Crystal record: VIr5 (P4/mmm)

This crystal was modelled from MnPt5 (P4/mmm) by replacing Mn by V, then replacing Pt by Ir.

r2SCAN: meta-GGA DFT (our DFT code), gave the structure
HSE06: hybrid DFT (our DFT code), relaxed for itself
PBEsol: plane-wave DFT (our DFT code), relaxed for itself
MACE-MPA-0: machine-learned potential, relaxed for itself

Computing times, on virtual CPUs of a shared AMD EPYC server
Method | k-points | One run
r2SCAN (our DFT code) | 13×13×3 | 40 s on 1 CPU
PBEsol (our DFT code) | 13×13×3 | 30 s on 1 CPU
r2SCAN+rVV10 (VASP) | 13×13×3 | not given
TM (VASP) | 13×13×3 | not given
HSE06 (our DFT code) | 11×11×3 | 42 s on 4 CPUs
MACE-MPA-0 | n/a | under 1 s on 1 CPU
PBEsol+DMFT (w2dynamics) | 18×18×4 | not given
One run is the wall time to compute the 6-atom cell from scratch, at fixed geometry with those k-points, plus any analysis of its bands, orbitals and charges, which differs between methods. DMFT's k-points and times are for primitive cells, which can have fewer atoms, and one run covers its bands and all the iterations of its loop.

HSE06 tends to make a metal's bands too wide and its moments too large, so a GGA is often nearer to measurement. The density of states is a broadened average over interpolated bands, and can be 20% or more from the value at the Fermi level itself.

The crystal is tetragonal (P4/mmm). Its primitive cell in fractional coordinates:
a, b, c = 2.71, 2.71, 11.446 Å; α, β, γ = 90°, 90°, 90°
V 0 0 0
Ir 0.5 0.5 0.5
Ir 0 0 0.3333
Ir 0 0 0.6667
Ir 0.5 0.5 0.1602
Ir 0.5 0.5 0.8398

Formation energy (eV/atom): r2SCAN gives −0.201, HSE06 gives −0.208, PBEsol gives −0.183, MACE-MPA-0 gives −0.168
Volume per atom (Å³): r2SCAN gives 14.01, HSE06 gives 13.81, PBEsol gives 13.84, MACE-MPA-0 gives 14.29
Bulk modulus (GPa): HSE06 gives 367, PBEsol gives 358, MACE-MPA-0 gives 357
Density of states at E_F (states/eV per atom): r2SCAN gives 0.83, HSE06 gives 0.67, PBEsol gives 0.86
Shear modulus (GPa): HSE06 gives 200, PBEsol gives 211, MACE-MPA-0 gives 173
Debye temperature from elasticity (K): HSE06 gives 434, PBEsol gives 444, MACE-MPA-0 gives 406
Highest phonon at Γ (cm⁻¹): r2SCAN gives 280, HSE06 gives 287, PBEsol gives 281, MACE-MPA-0 gives 231

It has no band gap in r2SCAN, and the states at the Fermi level are mainly Ir d and V d. It has none in HSE06 either. Dynamical mean-field theory (PBEsol+DMFT in w2dynamics; U = 4.9 eV and J = 0.64 eV on V d) describes the paramagnet at 600 K. Such results depend on U and J. The paramagnet is a Fermi liquid. It has a mass enhancement of 1.1 and no large unscreened d moment.

At 0 K, r2SCAN finds no imaginary vibration at the zone centre.